Relaxed structures: MgYNiCu

Films of MgYNiCu with (110) faces were cut to different thicknesses. Each has the bulk's composition, and bare surfaces. The in-plane lattice was held at the bulk's, and all atoms relaxed.

MgYNiCu (F-43m), relaxed in PBEsol:
{"group": "F-43m", "cell": {"a": 6.477}, "sites": [["Cu", "4d", 0.25, 0.25, 0.75], ["Mg", "4b", 0, 0, 0.5], ["Ni", "4c", 0.25, 0.25, 0.25], ["Y", "4a", 0, 0, 0]]}

MgYNiCu (F-43m), relaxed in r2SCAN+rVV10:
{"group": "F-43m", "cell": {"a": 6.503}, "sites": [["Cu", "4d", 0.25, 0.25, 0.75], ["Mg", "4b", 0, 0, 0.5], ["Ni", "4c", 0.25, 0.25, 0.25], ["Y", "4a", 0, 0, 0]]}

The (110) surface of MgYNiCu (F-43m), 4.6 Å film, relaxed in r2SCAN:
8
Lattice="6.5277 0 0 0 4.6158 0 0 0 15.2899" pbc="T T F"
Y 3.275 2.308 6.22
Cu 1.344 0 6.745
Mg 6.497 2.308 6.682
Ni 5.203 0 6.954
Ni 1.939 2.308 8.336
Cu 4.608 2.308 8.545
Mg 3.233 0 8.608
Y 0.012 0 9.07

The (110) surface of MgYNiCu (F-43m), 4.6 Å film, relaxed in PBEsol:
8
Lattice="6.4766 0 0 0 4.5797 0 0 0 15.2899" pbc="T T F"
Y 3.255 2.29 6.24
Mg 6.447 2.29 6.65
Cu 1.352 0 6.751
Ni 5.138 0 6.951
Ni 1.9 2.29 8.339
Cu 4.59 2.29 8.539
Mg 3.208 0 8.64
Y 0.016 0 9.05

The (110) surface of MgYNiCu (F-43m), 4.6 Å film, relaxed in r2SCAN+rVV10:
8
Lattice="6.503 0 0 0 4.5983 0 0 0 15.2899" pbc="T T F"
Y 3.264 2.299 6.206
Mg 6.473 2.299 6.668
Cu 1.344 0 6.758
Ni 5.177 0 6.963
Ni 1.925 2.299 8.326
Cu 4.595 2.299 8.532
Mg 3.221 0 8.622
Y 0.013 0 9.084

The (110) surface of MgYNiCu (F-43m), 6.9 Å film, relaxed in r2SCAN:
12
Lattice="6.5277 0 0 0 4.6158 0 0 0 17.5798" pbc="T T F"
Y 3.273 2.308 6.406
Cu 1.478 0 6.551
Mg 6.501 2.308 6.552
Ni 5.033 0 6.699
Y 0.008 0 8.79
Mg 3.273 0 8.79
Ni 1.879 2.308 8.79
Cu 4.699 2.308 8.79
Ni 5.033 0 10.881
Cu 1.478 0 11.028
Mg 6.501 2.308 11.027
Y 3.273 2.308 11.174

The (110) surface of MgYNiCu (F-43m), 6.9 Å film, relaxed in PBEsol:
12
Lattice="6.4766 0 0 0 4.5797 0 0 0 17.5798" pbc="T T F"
Y 3.252 2.29 6.42
Cu 1.512 0 6.589
Mg 6.455 2.29 6.566
Ni 4.95 0 6.726
Y 0.004 0 8.79
Mg 3.239 0 8.79
Ni 1.854 2.29 8.79
Cu 4.664 2.29 8.79
Ni 4.95 0 10.854
Cu 1.512 0 10.991
Mg 6.455 2.29 11.014
Y 3.252 2.29 11.16

The (110) surface of MgYNiCu (F-43m), 6.9 Å film, relaxed in r2SCAN+rVV10:
12
Lattice="6.503 0 0 0 4.5983 0 0 0 17.5798" pbc="T T F"
Y 3.264 2.299 6.404
Mg 6.479 2.299 6.547
Cu 1.484 0 6.571
Ni 5.007 0 6.705
Y 0.003 0 8.79
Mg 3.256 0 8.79
Ni 1.86 2.299 8.79
Cu 4.682 2.299 8.79
Ni 5.007 0 10.875
Cu 1.484 0 11.009
Mg 6.479 2.299 11.032
Y 3.264 2.299 11.176

The (110) surface of MgYNiCu (F-43m), 9.2 Å film, relaxed in r2SCAN:
16
Lattice="6.5277 0 0 0 4.6158 0 0 0 19.8697" pbc="T T F"
Y 3.294 2.308 6.089
Mg 6.516 2.308 6.479
Cu 1.35 0 6.627
Ni 5.164 0 6.751
Ni 1.879 2.308 8.28
Cu 4.7 2.308 8.381
Mg 3.232 0 8.503
Y 6.504 0 9.024
Y 3.24 2.308 10.845
Mg 6.496 2.308 11.367
Cu 1.436 0 11.489
Ni 5.143 0 11.59
Ni 1.9 2.308 13.119
Cu 4.614 2.308 13.243
Mg 3.252 0 13.391
Y 0.03 0 13.78

The (110) surface of MgYNiCu (F-43m), 9.2 Å film, relaxed in PBEsol:
16
Lattice="6.4766 0 0 0 4.5797 0 0 0 19.8697" pbc="T T F"
Y 3.267 2.29 6.172
Mg 6.463 2.29 6.469
Cu 1.366 0 6.666
Ni 5.095 0 6.785
Ni 1.813 2.29 8.336
Cu 4.71 2.29 8.429
Mg 3.209 0 8.578
Y 6.459 0 9.019
Y 3.22 2.29 10.85
Mg 6.447 2.29 11.291
Cu 1.472 0 11.441
Ni 5.051 0 11.534
Ni 1.857 2.29 13.085
Cu 4.605 2.29 13.204
Mg 3.224 0 13.401
Y 0.029 0 13.698

The (110) surface of MgYNiCu (F-43m), 9.2 Å film, relaxed in r2SCAN+rVV10:
16
Lattice="6.503 0 0 0 4.5983 0 0 0 19.8697" pbc="T T F"
Y 3.281 2.299 6.101
Mg 6.491 2.299 6.462
Cu 1.349 0 6.645
Ni 5.141 0 6.763
Ni 1.847 2.299 8.291
Cu 4.702 2.299 8.385
Mg 3.222 0 8.521
Y 6.481 0 9.035
Y 3.23 2.299 10.835
Mg 6.473 2.299 11.349
Cu 1.451 0 11.485
Ni 5.099 0 11.579
Ni 1.89 2.299 13.107
Cu 4.6 2.299 13.225
Mg 3.24 0 13.408
Y 0.03 0 13.769

The (110) surface of MgYNiCu (F-43m), 11.4 Å film, relaxed in r2SCAN:
20
Lattice="6.5277 0 0 0 4.6158 0 0 0 22.1597" pbc="T T F"
Y 3.293 2.308 6.289
Cu 1.463 0 6.627
Mg 6.516 2.308 6.551
Ni 5.058 0 6.741
Ni 1.812 2.308 8.552
Cu 4.735 2.308 8.634
Mg 3.26 0 8.69
Y 6.521 0 8.895
Cu 1.735 0 11.08
Ni 4.799 0 11.08
Y 3.248 2.308 11.08
Mg 6.499 2.308 11.08
Y 6.521 0 13.265
Mg 3.26 0 13.47
Cu 4.735 2.308 13.526
Ni 1.812 2.308 13.607
Ni 5.058 0 15.419
Cu 1.463 0 15.532
Mg 6.516 2.308 15.608
Y 3.293 2.308 15.871

The (110) surface of MgYNiCu (F-43m), 11.4 Å film, relaxed in PBEsol:
20
Lattice="6.4766 0 0 0 4.5797 0 0 0 22.1597" pbc="T T F"
Y 3.269 2.29 6.319
Mg 6.465 2.29 6.567
Cu 1.488 0 6.667
Ni 4.979 0 6.778
Ni 1.799 2.29 8.563
Cu 4.698 2.29 8.648
Mg 3.233 0 8.732
Y 6.47 0 8.899
Cu 1.704 0 11.08
Ni 4.776 0 11.08
Y 3.224 2.29 11.08
Mg 6.451 2.29 11.08
Y 6.47 0 13.26
Mg 3.233 0 13.428
Cu 4.698 2.29 13.511
Ni 1.799 2.29 13.596
Ni 4.979 0 15.382
Cu 1.488 0 15.492
Mg 6.465 2.29 15.592
Y 3.269 2.29 15.84

The (110) surface of MgYNiCu (F-43m), 11.4 Å film, relaxed in r2SCAN+rVV10:
20
Lattice="6.503 0 0 0 4.5983 0 0 0 22.1597" pbc="T T F"
Y 3.28 2.299 6.296
Cu 1.463 0 6.648
Mg 6.492 2.299 6.553
Ni 5.031 0 6.757
Ni 1.794 2.299 8.566
Cu 4.723 2.299 8.64
Mg 3.247 0 8.702
Y 6.496 0 8.904
Cu 1.731 0 11.08
Ni 4.78 0 11.08
Y 3.24 2.299 11.08
Mg 6.481 2.299 11.08
Y 6.496 0 13.256
Mg 3.247 0 13.457
Cu 4.723 2.299 13.52
Ni 1.794 2.299 13.593
Ni 5.031 0 15.403
Cu 1.463 0 15.512
Mg 6.492 2.299 15.607
Y 3.28 2.299 15.864
